Relaxed structures: TiNiP

In TiNiP, one Ni atom in 8 was replaced by Al, Co or Pt. All runs used one cell of 24 atoms, in which the atoms and the lattice relaxed.

TiNiP (Pnma), relaxed in r2SCAN:
{"group": "Pnma", "cell": {"a": 6.039, "b": 3.555, "c": 6.879}, "sites": [["Ni", "4c", 0.1474, 0.75, 0.5641], ["P", "4c", 0.2299, 0.25, 0.378], ["Ti", "4c", 0.0249, 0.75, 0.1756]]}

TiNiP (Pnma), relaxed in PBEsol:
{"group": "Pnma", "cell": {"a": 5.991, "b": 3.539, "c": 6.851}, "sites": [["Ni", "4c", 0.1472, 0.75, 0.5633], ["P", "4c", 0.2308, 0.25, 0.3773], ["Ti", "4c", 0.0253, 0.75, 0.1756]]}

TiNiP (Pnma), relaxed in HSE06:
{"group": "Pnma", "cell": {"a": 6.029, "b": 3.543, "c": 6.845}, "sites": [["Ni", "4c", 0.1485, 0.75, 0.5646], ["P", "4c", 0.2303, 0.25, 0.3786], ["Ti", "4c", 0.0247, 0.75, 0.1771]]}

Al substituting for Ni in TiNiP (Pnma), 1 in 8, relaxed in r2SCAN:
24
Lattice="-6.0495 3.5319 0.0093 6.0495 3.5319 -0.0093 0.0105 3.5319 -7.0209" pbc="T T T"
Al -2.158 7.947 -6.567
Ni 3.933 7.947 -6.574
P 1.545 4.415 -6.095
P 1.683 7.947 -6.147
Ti -0.172 6.236 -5.821
Ti -0.172 9.658 -5.821
Ti -3.182 6.199 -4.686
Ti 2.868 6.162 -4.696
P -1.382 4.415 -4.389
P -1.358 7.947 -4.315
Ni 0.859 4.415 -3.951
Ni 0.908 7.947 -3.963
Ni -0.86 2.659 -3.066
Ni -0.86 6.171 -3.066
P 1.388 2.65 -2.63
P 1.388 6.18 -2.63
Ti -2.851 4.415 -2.333
Ti 3.151 4.415 -2.318
Ti 0.197 0.883 -1.232
Ti 0.145 4.415 -1.176
P -1.618 2.6 -0.953
P -1.618 6.23 -0.953
Ni 2.17 2.62 -0.439
Ni -3.879 2.678 -0.43

Al substituting for Ni in TiNiP (Pnma), 1 in 8, relaxed in PBEsol:
24
Lattice="-6.0046 3.5157 0.0105 6.0046 3.5157 -0.0105 0.0119 3.5157 -6.989" pbc="T T T"
Al -2.139 7.91 -6.537
Ni 3.904 7.91 -6.549
P 1.525 4.395 -6.067
P 1.665 7.91 -6.117
Ti -0.168 6.205 -5.792
Ti -0.168 9.616 -5.792
Ti 2.844 6.132 -4.677
Ti -3.161 6.173 -4.666
P -1.379 4.395 -4.377
P -1.353 7.91 -4.294
Ni 0.853 4.395 -3.924
Ni 0.902 7.91 -3.94
Ni -0.851 2.65 -3.06
Ni -0.851 6.139 -3.06
P 1.386 2.637 -2.613
P 1.386 6.152 -2.613
Ti -2.825 4.395 -2.322
Ti 3.133 4.395 -2.303
Ti 0.195 0.879 -1.228
Ti 0.145 4.395 -1.175
P -1.599 2.586 -0.952
P -1.599 6.203 -0.952
Ni 2.151 2.611 -0.435
Ni -3.853 2.663 -0.425

Al substituting for Ni in TiNiP (Pnma), 1 in 8, relaxed in HSE06:
24
Lattice="-6.0415 3.5152 0.0123 6.0415 3.5152 -0.0123 0.014 3.5152 -6.9895" pbc="T T T"
Ni 3.937 7.909 -6.552
Al -2.149 7.909 -6.532
P 1.54 4.394 -6.07
P 1.682 7.909 -6.117
Ti -0.17 6.211 -5.789
Ti -0.17 9.607 -5.789
Ti 2.867 6.141 -4.677
Ti -3.175 6.162 -4.665
P -1.374 4.394 -4.368
P -1.356 7.909 -4.295
Ni 0.91 7.909 -3.951
Ni 0.872 4.394 -3.944
Ni -0.868 2.642 -3.043
Ni -0.868 6.146 -3.043
P 1.386 2.636 -2.619
P 1.386 6.152 -2.619
Ti -2.849 4.394 -2.322
Ti 3.138 4.394 -2.304
Ti 0.197 0.879 -1.24
Ti 0.149 4.394 -1.178
P -1.611 2.591 -0.947
P -1.611 6.197 -0.947
Ni 2.172 2.603 -0.438
Ni -3.869 2.67 -0.426

Co substituting for Ni in TiNiP (Pnma), 1 in 8, relaxed in r2SCAN:
24
Lattice="-6.0329 3.5534 0.005 6.0329 3.5534 -0.005 0.0058 3.5534 -6.8676" pbc="T T T"
Co -2.163 7.995 -6.464
Ni 3.908 7.995 -6.441
P 1.629 4.442 -6.034
P 1.631 7.995 -6.019
Ti -0.158 6.228 -5.662
Ti -0.158 9.763 -5.662
Ti -3.153 6.218 -4.643
Ti 2.88 6.219 -4.648
P -1.38 4.442 -4.267
P -1.397 7.995 -4.296
Ni 0.903 4.442 -3.888
Ni 0.883 7.995 -3.876
Ni -0.895 2.662 -2.985
Ni -0.895 6.222 -2.985
P 1.388 2.665 -2.598
P 1.388 6.219 -2.598
Ti -2.87 4.442 -2.209
Ti 3.171 4.442 -2.233
Ti 0.149 0.888 -1.204
Ti 0.177 4.442 -1.205
P -1.616 2.672 -0.826
P -1.616 6.212 -0.826
Ni -3.886 2.665 -0.419
Ni 2.147 2.665 -0.424

Co substituting for Ni in TiNiP (Pnma), 1 in 8, relaxed in PBEsol:
24
Lattice="-5.9857 3.5381 0.0029 5.9857 3.5381 -0.0029 0.0033 3.5381 -6.839" pbc="T T T"
Co -2.143 7.961 -6.438
Ni 3.875 7.961 -6.417
P 1.614 4.423 -6.002
P 1.611 7.961 -5.99
Ti -0.159 6.198 -5.639
Ti -0.159 9.723 -5.639
Ti -3.134 6.189 -4.625
Ti 2.852 6.194 -4.628
P -1.377 4.423 -4.255
P -1.394 7.961 -4.284
Ni 0.89 4.423 -3.862
Ni 0.872 7.961 -3.852
Ni -0.885 2.65 -2.98
Ni -0.885 6.195 -2.98
P 1.383 2.653 -2.582
P 1.383 6.192 -2.582
Ti -2.845 4.423 -2.2
Ti 3.148 4.423 -2.221
Ti 0.149 0.885 -1.198
Ti 0.176 4.423 -1.2
P -1.6 2.661 -0.828
P -1.6 6.184 -0.828
Ni -3.859 2.653 -0.417
Ni 2.127 2.654 -0.42

Co substituting for Ni in TiNiP (Pnma), 1 in 8, relaxed in HSE06:
24
Lattice="-6.0191 3.5369 0.0138 6.0191 3.5369 -0.0138 0.0158 3.5369 -6.8378" pbc="T T T"
Co -2.156 7.958 -6.444
Ni 3.913 7.958 -6.425
P 1.624 4.421 -6.013
P 1.63 7.958 -5.994
Ti -0.155 6.206 -5.626
Ti -0.155 9.71 -5.626
Ti -3.131 6.189 -4.622
Ti 2.888 6.191 -4.636
P -1.387 7.958 -4.278
P -1.366 4.421 -4.239
Ni 0.918 4.421 -3.889
Ni 0.898 7.958 -3.868
Ni -0.903 2.647 -2.957
Ni -0.903 6.195 -2.957
P 1.386 2.654 -2.592
P 1.386 6.188 -2.592
Ti -2.868 4.421 -2.188
Ti 3.161 4.421 -2.225
Ti 0.157 0.884 -1.211
Ti 0.184 4.421 -1.212
P -1.601 2.663 -0.817
P -1.601 6.18 -0.817
Ni -3.875 2.652 -0.404
Ni 2.144 2.654 -0.418

Pt substituting for Ni in TiNiP (Pnma), 1 in 8, relaxed in r2SCAN:
24
Lattice="-6.0812 3.5787 0.0233 6.0812 3.5787 -0.0233 0.0269 3.5787 -6.9397" pbc="T T T"
Pt -2.099 8.052 -6.487
Ni 3.947 8.052 -6.518
P 1.589 4.473 -6.077
P 1.66 8.052 -6.082
Ti -0.135 6.251 -5.72
Ti -0.135 9.853 -5.72
Ti 2.899 6.289 -4.672
Ti -3.183 6.236 -4.649
P -1.38 4.473 -4.329
P -1.357 8.052 -4.191
Ni 0.925 4.473 -3.928
Ni 0.906 8.052 -3.925
Ni -0.878 2.715 -3.025
Ni -0.878 6.232 -3.025
P 1.405 2.684 -2.627
P 1.405 6.263 -2.627
Ti -2.89 4.473 -2.265
Ti 3.185 4.473 -2.271
Ti 0.173 0.895 -1.224
Ti 0.199 4.473 -1.227
P -1.613 2.607 -0.914
P -1.613 6.34 -0.914
Ni -3.946 2.674 -0.419
Ni 2.136 2.694 -0.442

Pt substituting for Ni in TiNiP (Pnma), 1 in 8, relaxed in PBEsol:
24
Lattice="-6.0296 3.5627 0.0216 6.0296 3.5627 -0.0216 0.0249 3.5627 -6.9105" pbc="T T T"
Pt -2.085 8.016 -6.467
Ni 3.911 8.016 -6.492
P 1.639 8.016 -6.052
P 1.569 4.453 -6.044
Ti -0.138 6.224 -5.697
Ti -0.138 9.808 -5.697
Ti 2.871 6.257 -4.655
Ti -3.158 6.212 -4.633
P -1.377 4.453 -4.315
P -1.353 8.016 -4.181
Ni 0.91 4.453 -3.902
Ni 0.899 8.016 -3.902
Ni -0.868 2.701 -3.019
Ni -0.868 6.206 -3.019
P 1.4 2.672 -2.611
P 1.4 6.235 -2.611
Ti -2.861 4.453 -2.251
Ti 3.159 4.453 -2.259
Ti 0.174 0.891 -1.218
Ti 0.196 4.453 -1.222
P -1.595 2.595 -0.914
P -1.595 6.312 -0.914
Ni -3.911 2.662 -0.415
Ni 2.119 2.682 -0.436

Pt substituting for Ni in TiNiP (Pnma), 1 in 8, relaxed in HSE06:
24
Lattice="-6.0687 3.5645 0.0309 6.0687 3.5645 -0.0309 0.0357 3.5645 -6.9059" pbc="T T T"
Pt -2.096 8.02 -6.468
Ni 3.953 8.02 -6.491
P 1.582 4.456 -6.056
P 1.659 8.02 -6.052
Ti -0.131 6.235 -5.674
Ti -0.131 9.805 -5.674
Ti 2.905 6.267 -4.657
Ti -3.163 6.209 -4.626
P -1.369 4.456 -4.301
P -1.352 8.02 -4.174
Ni 0.942 4.456 -3.922
Ni 0.91 8.02 -3.911
Ni -0.882 2.704 -3
Ni -0.882 6.207 -3
P 1.405 2.674 -2.62
P 1.405 6.237 -2.62
Ti -2.887 4.456 -2.25
Ti 3.184 4.456 -2.26
Ti 0.176 0.891 -1.235
Ti 0.206 4.456 -1.233
P -1.598 2.595 -0.902
P -1.598 6.317 -0.902
Ni -3.939 2.663 -0.406
Ni 2.129 2.684 -0.437
